C13H17Br2N5O2Pt (P-1)

C13H17Br2N5O2Pt was built from C13H17Cl2N5O2Pt (P-1) by replacing Cl by Br.

How was it computed?
Structure relaxed by rVV10 in our DFT code. Also run on that structure: the hybrid HSE06+D3(BJ) (VASP).

Computing times, on virtual CPUs of a shared AMD EPYC server
Method | k-points | One run
rVV10 (our DFT code) | 3×2×2 | 71 s on 2 CPUs
M05-2X (VASP) | 2×1×1 | not given
HSE06+D3(BJ) (our DFT code) | 3×2×2 | 2.5 min on 6 CPUs
HSE06+D3(BJ) (VASP) | 2×1×1 | not given
One run is the wall time to compute the 80-atom cell from scratch, at fixed geometry with those k-points, plus any analysis of its bands, orbitals and charges, which differs between methods. Semilocal runs correct the energies, forces and stresses of HSE06+D3(BJ) (our DFT code) for a coarse k-mesh, and a single run's time leaves them out.

Spin-orbit coupling is left out of the properties listed below, though the crystal holds Pt. The formation energy's elemental references include the Br2 molecule and diamond-cubic C.

Where are the atoms?
The crystal is triclinic (P-1). Its primitive cell in POSCAR format:
C13H17Br2N5O2Pt
1.0
6.8685 -0.1198 -0.049
2.4809 11.4225 -0.1881
2.011 4.4894 11.1138
H C N O Br Pt
34 26 10 4 4 2
Direct
0.1788 0.9676 0.8933
0.8212 0.0324 0.1067
0.1247 0.8466 0.1406
0.8753 0.1534 0.8594
0.1145 0.6248 0.3394
0.8855 0.3752 0.6606
0.1371 0.4036 0.4903
0.8629 0.5964 0.5097
0.2055 0.224 0.4235
0.7945 0.776 0.5765
0.2742 0.0529 0.304
0.7258 0.9471 0.696
0.3455 0.0058 0.0959
0.6545 0.9942 0.9041
0.525 0.341 0.7015
0.475 0.659 0.2985
0.4403 0.2725 0.6123
0.5597 0.7275 0.3877
0.6582 0.1967 0.6903
0.3418 0.8033 0.3097
0.4182 0.904 0.4764
0.5818 0.096 0.5236
0.16 0.8919 0.5254
0.84 0.1081 0.4746
0.3441 0.756 0.5701
0.6559 0.244 0.4299
0.2756 0.1662 0.7656
0.7244 0.8338 0.2344
0.2734 0.9616 0.6504
0.7266 0.0384 0.3496
0.2564 0.7989 0.8035
0.7436 0.2011 0.1965
0.3372 0.2167 0.9233
0.6628 0.7833 0.0767
0.1848 0.8691 0.9483
0.8152 0.1309 0.0517
0.1591 0.8067 0.0712
0.8409 0.1933 0.9288
0.1817 0.6791 0.0878
0.8183 0.3209 0.9122
0.1795 0.5621 0.1904
0.8205 0.4379 0.8096
0.1481 0.544 0.3119
0.8519 0.456 0.6881
0.1596 0.4213 0.3948
0.8404 0.5787 0.6052
0.1992 0.3188 0.3579
0.8008 0.6812 0.6421
0.2259 0.3411 0.2357
0.7741 0.6589 0.7643
0.2623 0.251 0.176
0.7377 0.749 0.824
0.2826 0.12 0.2135
0.7174 0.88 0.7865
0.3165 0.0944 0.109
0.6835 0.9056 0.891
0.5105 0.2524 0.6943
0.4895 0.7476 0.3057
0.3135 0.857 0.5508
0.6865 0.143 0.4492
0.22 0.7829 0.8951
0.78 0.2171 0.1049
0.2189 0.667 0.9784
0.7811 0.333 0.0216
0.2169 0.4609 0.1569
0.7831 0.5391 0.8431
0.2831 0.3011 0.0534
0.7169 0.6989 0.9466
0.3157 0.2045 0.0146
0.6843 0.7955 0.9854
0.3864 0.1842 0.7975
0.6136 0.8158 0.2025
0.3416 0.8761 0.6577
0.6584 0.1239 0.3423
0.3038 0.5316 0.7663
0.6962 0.4684 0.2337
0.93 0.8684 0.3394
0.07 0.1316 0.6606
0.258 0.4901 0.983
0.742 0.5099 0.017

What is known of its stability?
At 0 K, rVV10 finds almost no stiffness against one strain.

What does the calculation predict?
Method | Band gap (eV) | Formation energy (eV/atom) | Volume per atom (Å³) | Highest TO phonon at Γ (cm⁻¹)
rVV10 | 1.60 | −0.229 | 11.02 | 3252
HSE06+D3(BJ) | 2.76 | n/a | n/a | n/a

In rVV10 the gap is direct; the valence edge is mainly Pt d; the conduction edge is mainly C p and N p. M05-2X typically makes a semiconductor's gap 2.1 eV too wide. The hybrid M05-2X in the program VASP disagrees on the band gap, giving 5.99 eV. r2SCAN+D3(BJ) in our DFT code has no result, as its relaxation didn't settle in 14 steps. The machine-learned potential SevenNet-0+D3(BJ) has no result, as its relaxation didn't settle in 90 steps.